Relaxed structures: Pb5MgSe3Te3

Biaxial strain was applied to Pb5MgSe3Te3 in the (11-20) plane. Positive strain is tensile. Indices refer to the conventional cell of the ordered crystal (P3m1). The atoms and the rest of the lattice relaxed, so that the only stress is the imposed one.

Pb5MgSe3Te3 (P3m1), -1.5% biaxial strain in the (11-20) plane, relaxed in HSE06 (VASP):
{"group": "Cm", "cell": {"a": 7.498, "b": 4.458, "c": 21.409, "beta": 90.0}, "sites": [["Mg", "2a", 0.1671, 0.5, 0.0818], ["Pb", "2a", 0.0051, 0, 0.2281], ["Pb", "2a", 0.1652, 0.5, 0.5921], ["Pb", "2a", 0.3291, 0, 0.9353], ["Pb", "2a", 0.3357, 0, 0.41], ["Pb", "2a", 0.4984, 0.5, 0.753], ["Se", "2a", 0.3313, 0, 0.6723], ["Se", "2a", 0.3422, 0, 0.1454], ["Se", "2a", 0.4913, 0.5, 0.018], ["Te", "2a", 0.0011, 0, 0.5008], ["Te", "2a", 0.1617, 0.5, 0.8441], ["Te", "2a", 0.1719, 0.5, 0.319]]}

Pb5MgSe3Te3 (P3m1), -1.5% biaxial strain in the (11-20) plane, relaxed in PBEsol (GPAW):
{"group": "Cm", "cell": {"a": 7.424, "b": 4.412, "c": 21.129, "beta": 90.0}, "sites": [["Mg", "2a", 0.1669, 0.5, 0.0817], ["Pb", "2a", 0.0047, 0, 0.2283], ["Pb", "2a", 0.1657, 0.5, 0.5925], ["Pb", "2a", 0.3291, 0, 0.9349], ["Pb", "2a", 0.3355, 0, 0.4102], ["Pb", "2a", 0.4983, 0.5, 0.7527], ["Se", "2a", 0.3317, 0, 0.6722], ["Se", "2a", 0.3401, 0, 0.1454], ["Se", "2a", 0.4935, 0.5, 0.0178], ["Te", "2a", 0.001, 0, 0.5012], ["Te", "2a", 0.1626, 0.5, 0.8438], ["Te", "2a", 0.1709, 0.5, 0.3192]]}

Pb5MgSe3Te3 (P3m1), -1.5% biaxial strain in the (11-20) plane, relaxed in r2SCAN (VASP):
{"group": "Cm", "cell": {"a": 7.514, "b": 4.468, "c": 21.492, "beta": 90.0}, "sites": [["Mg", "2a", 0.167, 0.5, 0.0817], ["Pb", "2a", 0.0053, 0, 0.2282], ["Pb", "2a", 0.1653, 0.5, 0.5923], ["Pb", "2a", 0.3287, 0, 0.9351], ["Pb", "2a", 0.3358, 0, 0.4101], ["Pb", "2a", 0.4983, 0.5, 0.7529], ["Se", "2a", 0.3313, 0, 0.6723], ["Se", "2a", 0.3421, 0, 0.1452], ["Se", "2a", 0.4914, 0.5, 0.018], ["Te", "2a", 0.0012, 0, 0.5011], ["Te", "2a", 0.1617, 0.5, 0.844], ["Te", "2a", 0.1719, 0.5, 0.3191]]}

Pb5MgSe3Te3 (P3m1), -3% biaxial strain in the (11-20) plane, relaxed in HSE06 (VASP):
{"group": "Cm", "cell": {"a": 7.384, "b": 4.523, "c": 21.083, "beta": 90.0}, "sites": [["Mg", "2a", 0.1673, 0.5, 0.0818], ["Pb", "2a", 0.0101, 0, 0.2278], ["Pb", "2a", 0.164, 0.5, 0.5923], ["Pb", "2a", 0.3245, 0, 0.9356], ["Pb", "2a", 0.338, 0, 0.4099], ["Pb", "2a", 0.4967, 0.5, 0.753], ["Se", "2a", 0.3296, 0, 0.6724], ["Se", "2a", 0.349, 0, 0.1454], ["Se", "2a", 0.4848, 0.5, 0.0179], ["Te", "2a", 0.0021, 0, 0.5009], ["Te", "2a", 0.1576, 0.5, 0.8442], ["Te", "2a", 0.1763, 0.5, 0.3189]]}

Pb5MgSe3Te3 (P3m1), -3% biaxial strain in the (11-20) plane, relaxed in PBEsol (GPAW):
{"group": "Cm", "cell": {"a": 7.311, "b": 4.473, "c": 20.807, "beta": 90.0}, "sites": [["Mg", "2a", 0.1669, 0.5, 0.0816], ["Pb", "2a", 0.009, 0, 0.228], ["Pb", "2a", 0.165, 0.5, 0.5927], ["Pb", "2a", 0.3251, 0, 0.9352], ["Pb", "2a", 0.3375, 0, 0.4101], ["Pb", "2a", 0.4967, 0.5, 0.7527], ["Se", "2a", 0.3304, 0, 0.6723], ["Se", "2a", 0.3453, 0, 0.1453], ["Se", "2a", 0.4884, 0.5, 0.0179], ["Te", "2a", 0.0019, 0, 0.5012], ["Te", "2a", 0.1592, 0.5, 0.8439], ["Te", "2a", 0.1745, 0.5, 0.319]]}

Pb5MgSe3Te3 (P3m1), -3% biaxial strain in the (11-20) plane, relaxed in r2SCAN (VASP):
{"group": "Cm", "cell": {"a": 7.4, "b": 4.534, "c": 21.165, "beta": 90.0}, "sites": [["Mg", "2a", 0.1672, 0.5, 0.0817], ["Pb", "2a", 0.0107, 0, 0.228], ["Pb", "2a", 0.1643, 0.5, 0.5925], ["Pb", "2a", 0.3238, 0, 0.9353], ["Pb", "2a", 0.3383, 0, 0.4101], ["Pb", "2a", 0.4963, 0.5, 0.7529], ["Se", "2a", 0.3296, 0, 0.6724], ["Se", "2a", 0.3489, 0, 0.1452], ["Se", "2a", 0.4848, 0.5, 0.0179], ["Te", "2a", 0.0022, 0, 0.5011], ["Te", "2a", 0.1574, 0.5, 0.844], ["Te", "2a", 0.1764, 0.5, 0.319]]}

Pb5MgSe3Te3 (P3m1), -4.5% biaxial strain in the (11-20) plane, relaxed in HSE06 (VASP):
{"group": "Cm", "cell": {"a": 7.27, "b": 4.588, "c": 20.757, "beta": 90.0}, "sites": [["Mg", "2a", 0.1676, 0.5, 0.0818], ["Pb", "2a", 0.0146, 0, 0.2276], ["Pb", "2a", 0.1632, 0.5, 0.5924], ["Pb", "2a", 0.3204, 0, 0.9358], ["Pb", "2a", 0.3399, 0, 0.4099], ["Pb", "2a", 0.495, 0.5, 0.753], ["Se", "2a", 0.3283, 0, 0.6724], ["Se", "2a", 0.3541, 0, 0.1455], ["Se", "2a", 0.4799, 0.5, 0.0177], ["Te", "2a", 0.0028, 0, 0.5009], ["Te", "2a", 0.1543, 0.5, 0.8442], ["Te", "2a", 0.1798, 0.5, 0.3188]]}

Pb5MgSe3Te3 (P3m1), -4.5% biaxial strain in the (11-20) plane, relaxed in PBEsol (GPAW):
{"group": "Cm", "cell": {"a": 7.198, "b": 4.537, "c": 20.486, "beta": 90.0}, "sites": [["Mg", "2a", 0.1671, 0.5, 0.0816], ["Pb", "2a", 0.0128, 0, 0.2275], ["Pb", "2a", 0.1645, 0.5, 0.5929], ["Pb", "2a", 0.3216, 0, 0.9356], ["Pb", "2a", 0.3393, 0, 0.41], ["Pb", "2a", 0.4952, 0.5, 0.7528], ["Se", "2a", 0.3293, 0, 0.6725], ["Se", "2a", 0.3496, 0, 0.1451], ["Se", "2a", 0.4842, 0.5, 0.018], ["Te", "2a", 0.0027, 0, 0.5013], ["Te", "2a", 0.1563, 0.5, 0.8441], ["Te", "2a", 0.1775, 0.5, 0.3187]]}

Pb5MgSe3Te3 (P3m1), -4.5% biaxial strain in the (11-20) plane, relaxed in r2SCAN (VASP):
{"group": "Cm", "cell": {"a": 7.285, "b": 4.601, "c": 20.838, "beta": 90.0}, "sites": [["Mg", "2a", 0.1674, 0.5, 0.0817], ["Pb", "2a", 0.0152, 0, 0.2278], ["Pb", "2a", 0.1634, 0.5, 0.5927], ["Pb", "2a", 0.3197, 0, 0.9355], ["Pb", "2a", 0.3403, 0, 0.41], ["Pb", "2a", 0.4946, 0.5, 0.7528], ["Se", "2a", 0.3283, 0, 0.6724], ["Se", "2a", 0.3542, 0, 0.1454], ["Se", "2a", 0.4797, 0.5, 0.0177], ["Te", "2a", 0.0031, 0, 0.5012], ["Te", "2a", 0.154, 0.5, 0.844], ["Te", "2a", 0.18, 0.5, 0.3189]]}

Pb5MgSe3Te3 (P3m1), -4.5% biaxial strain in the (11-20) plane, other dimensions held, relaxed in HSE06 (VASP):
{"group": "Cm", "cell": {"a": 7.27, "b": 4.395, "c": 20.757, "beta": 90.0}, "sites": [["Mg", "2a", 0.167, 0.5, 0.0817], ["Pb", "2a", 0.0073, 0, 0.227], ["Pb", "2a", 0.1651, 0.5, 0.5924], ["Pb", "2a", 0.3268, 0, 0.9362], ["Pb", "2a", 0.3367, 0, 0.4096], ["Pb", "2a", 0.4973, 0.5, 0.7532], ["Se", "2a", 0.331, 0, 0.6726], ["Se", "2a", 0.3431, 0, 0.1445], ["Se", "2a", 0.4906, 0.5, 0.0188], ["Te", "2a", 0.0015, 0, 0.5009], ["Te", "2a", 0.1607, 0.5, 0.8447], ["Te", "2a", 0.173, 0.5, 0.3183]]}

Pb5MgSe3Te3 (P3m1), -4.5% biaxial strain in the (11-20) plane, other dimensions held, relaxed in PBEsol (GPAW):
{"group": "Cm", "cell": {"a": 7.198, "b": 4.352, "c": 20.486, "beta": 90.0}, "sites": [["Mg", "2a", 0.1668, 0.5, 0.0816], ["Pb", "2a", 0.0064, 0, 0.2271], ["Pb", "2a", 0.1657, 0.5, 0.5929], ["Pb", "2a", 0.3274, 0, 0.936], ["Pb", "2a", 0.3363, 0, 0.4097], ["Pb", "2a", 0.4975, 0.5, 0.7531], ["Se", "2a", 0.3314, 0, 0.6726], ["Se", "2a", 0.3412, 0, 0.1443], ["Se", "2a", 0.4924, 0.5, 0.0188], ["Te", "2a", 0.0014, 0, 0.5012], ["Te", "2a", 0.1616, 0.5, 0.8445], ["Te", "2a", 0.172, 0.5, 0.3183]]}

Pb5MgSe3Te3 (P3m1), -4.5% biaxial strain in the (11-20) plane, other dimensions held, relaxed in r2SCAN (VASP):
{"group": "Cm", "cell": {"a": 7.285, "b": 4.404, "c": 20.838, "beta": 90.0}, "sites": [["Mg", "2a", 0.1669, 0.5, 0.0816], ["Pb", "2a", 0.0073, 0, 0.2272], ["Pb", "2a", 0.1654, 0.5, 0.5927], ["Pb", "2a", 0.3266, 0, 0.936], ["Pb", "2a", 0.3367, 0, 0.4097], ["Pb", "2a", 0.4973, 0.5, 0.7531], ["Se", "2a", 0.331, 0, 0.6726], ["Se", "2a", 0.343, 0, 0.1444], ["Se", "2a", 0.4906, 0.5, 0.0188], ["Te", "2a", 0.0015, 0, 0.5011], ["Te", "2a", 0.1607, 0.5, 0.8445], ["Te", "2a", 0.1729, 0.5, 0.3184]]}
